Relaxed structures: CsYSnCl6

Biaxial strain was applied to CsYSnCl6 in the (0001) plane. Positive strain is tensile. The atoms and the rest of the lattice relaxed, so that the only stress is the imposed one.

CsYSnCl6 (P312), relaxed in r2SCAN+SOC (our DFT code):
{"group": "P312", "cell": {"a": 7.238, "c": 7.524}, "sites": [["Cl", "6l", 0.0202, 0.3838, 0.2969], ["Cs", "1a", 0, 0, 0], ["Sn", "1f", "2/3", "1/3", 0.5], ["Y", "1d", "1/3", "2/3", 0.5]]}

CsYSnCl6 (P312), relaxed in mBEEF (VASP):
{"group": "P312", "cell": {"a": 7.301, "c": 7.366}, "sites": [["Cl", "6l", 0.0205, 0.39, 0.2911], ["Cs", "1a", 0, 0, 0], ["Sn", "1f", "2/3", "1/3", 0.5], ["Y", "1d", "1/3", "2/3", 0.5]]}

CsYSnCl6 (P312), -0.75% biaxial strain in the (0001) plane, relaxed in r2SCAN (our DFT code):
{"group": "P312", "cell": {"a": 7.187, "c": 7.617}, "sites": [["Cl", "6l", 0.0201, 0.3811, 0.2987], ["Cs", "1a", 0, 0, 0], ["Sn", "1f", "2/3", "1/3", 0.5], ["Y", "1d", "1/3", "2/3", 0.5]]}

CsYSnCl6 (P312), -0.75% biaxial strain in the (0001) plane, relaxed in PBEsol (our DFT code):
{"group": "P312", "cell": {"a": 7.121, "c": 7.494}, "sites": [["Cl", "6l", 0.0199, 0.3816, 0.2966], ["Cs", "1a", 0, 0, 0], ["Sn", "1f", "2/3", "1/3", 0.5], ["Y", "1d", "1/3", "2/3", 0.5]]}

CsYSnCl6 (P312), -0.75% biaxial strain in the (0001) plane, relaxed in r2SCAN+SOC (our DFT code):
{"group": "P312", "cell": {"a": 7.185, "c": 7.62}, "sites": [["Cl", "6l", 0.0201, 0.3809, 0.2987], ["Cs", "1a", 0, 0, 0], ["Sn", "1f", "2/3", "1/3", 0.5], ["Y", "1d", "1/3", "2/3", 0.5]]}

CsYSnCl6 (P312), -0.75% biaxial strain in the (0001) plane, relaxed in mBEEF (VASP):
{"group": "P312", "cell": {"a": 7.246, "c": 7.446}, "sites": [["Cl", "6l", 0.0203, 0.3876, 0.2925], ["Cs", "1a", 0, 0, 0], ["Sn", "1f", "2/3", "1/3", 0.5], ["Y", "1d", "1/3", "2/3", 0.5]]}

CsYSnCl6 (P312), -1.5% biaxial strain in the (0001) plane, relaxed in r2SCAN (our DFT code):
{"group": "P312", "cell": {"a": 7.133, "c": 7.713}, "sites": [["Cl", "6l", 0.0201, 0.378, 0.3005], ["Cs", "1a", 0, 0, 0], ["Sn", "1f", "2/3", "1/3", 0.5], ["Y", "1d", "1/3", "2/3", 0.5]]}

CsYSnCl6 (P312), -1.5% biaxial strain in the (0001) plane, relaxed in PBEsol (our DFT code):
{"group": "P312", "cell": {"a": 7.067, "c": 7.585}, "sites": [["Cl", "6l", 0.0199, 0.3787, 0.2983], ["Cs", "1a", 0, 0, 0], ["Sn", "1f", "2/3", "1/3", 0.5], ["Y", "1d", "1/3", "2/3", 0.5]]}

CsYSnCl6 (P312), -1.5% biaxial strain in the (0001) plane, relaxed in r2SCAN+SOC (our DFT code):
{"group": "P312", "cell": {"a": 7.131, "c": 7.716}, "sites": [["Cl", "6l", 0.02, 0.3779, 0.3006], ["Cs", "1a", 0, 0, 0], ["Sn", "1f", "2/3", "1/3", 0.5], ["Y", "1d", "1/3", "2/3", 0.5]]}

CsYSnCl6 (P312), -1.5% biaxial strain in the (0001) plane, relaxed in mBEEF (VASP):
{"group": "P312", "cell": {"a": 7.191, "c": 7.527}, "sites": [["Cl", "6l", 0.0201, 0.3849, 0.294], ["Cs", "1a", 0, 0, 0], ["Sn", "1f", "2/3", "1/3", 0.5], ["Y", "1d", "1/3", "2/3", 0.5]]}

CsYSnCl6 (P312), -2.25% biaxial strain in the (0001) plane, relaxed in r2SCAN (our DFT code):
{"group": "P312", "cell": {"a": 7.079, "c": 7.806}, "sites": [["Cl", "6l", 0.02, 0.3749, 0.3022], ["Cs", "1a", 0, 0, 0], ["Sn", "1f", "2/3", "1/3", 0.5], ["Y", "1d", "1/3", "2/3", 0.5]]}

CsYSnCl6 (P312), -2.25% biaxial strain in the (0001) plane, relaxed in PBEsol (our DFT code):
{"group": "P312", "cell": {"a": 7.013, "c": 7.673}, "sites": [["Cl", "6l", 0.0199, 0.3756, 0.2999], ["Cs", "1a", 0, 0, 0], ["Sn", "1f", "2/3", "1/3", 0.5], ["Y", "1d", "1/3", "2/3", 0.5]]}

CsYSnCl6 (P312), -2.25% biaxial strain in the (0001) plane, relaxed in r2SCAN+SOC (our DFT code):
{"group": "P312", "cell": {"a": 7.076, "c": 7.809}, "sites": [["Cl", "6l", 0.02, 0.3748, 0.3022], ["Cs", "1a", 0, 0, 0], ["Sn", "1f", "2/3", "1/3", 0.5], ["Y", "1d", "1/3", "2/3", 0.5]]}

CsYSnCl6 (P312), -2.25% biaxial strain in the (0001) plane, relaxed in mBEEF (VASP):
{"group": "P312", "cell": {"a": 7.137, "c": 7.618}, "sites": [["Cl", "6l", 0.02, 0.3819, 0.2959], ["Cs", "1a", 0, 0, 0], ["Sn", "1f", "2/3", "1/3", 0.5], ["Y", "1d", "1/3", "2/3", 0.5]]}

CsYSnCl6 (P312), -2.25% biaxial strain in the (0001) plane, other dimensions held, relaxed in r2SCAN (our DFT code):
{"group": "P312", "cell": {"a": 7.079, "c": 7.51}, "sites": [["Cl", "6l", 0.0194, 0.3796, 0.2936], ["Cs", "1a", 0, 0, 0], ["Sn", "1f", "2/3", "1/3", 0.5], ["Y", "1d", "1/3", "2/3", 0.5]]}

CsYSnCl6 (P312), -2.25% biaxial strain in the (0001) plane, other dimensions held, relaxed in PBEsol (our DFT code):
{"group": "P312", "cell": {"a": 7.013, "c": 7.403}, "sites": [["Cl", "6l", 0.0194, 0.38, 0.2918], ["Cs", "1a", 0, 0, 0], ["Sn", "1f", "2/3", "1/3", 0.5], ["Y", "1d", "1/3", "2/3", 0.5]]}

CsYSnCl6 (P312), -2.25% biaxial strain in the (0001) plane, other dimensions held, relaxed in r2SCAN+SOC (our DFT code):
{"group": "P312", "cell": {"a": 7.076, "c": 7.518}, "sites": [["Cl", "6l", 0.0194, 0.3793, 0.2938], ["Cs", "1a", 0, 0, 0], ["Sn", "1f", "2/3", "1/3", 0.5], ["Y", "1d", "1/3", "2/3", 0.5]]}

CsYSnCl6 (P312), -2.25% biaxial strain in the (0001) plane, other dimensions held, relaxed in mBEEF (VASP):
{"group": "P312", "cell": {"a": 7.137, "c": 7.366}, "sites": [["Cl", "6l", 0.0194, 0.3875, 0.2874], ["Cs", "1a", 0, 0, 0], ["Sn", "1f", "2/3", "1/3", 0.5], ["Y", "1d", "1/3", "2/3", 0.5]]}
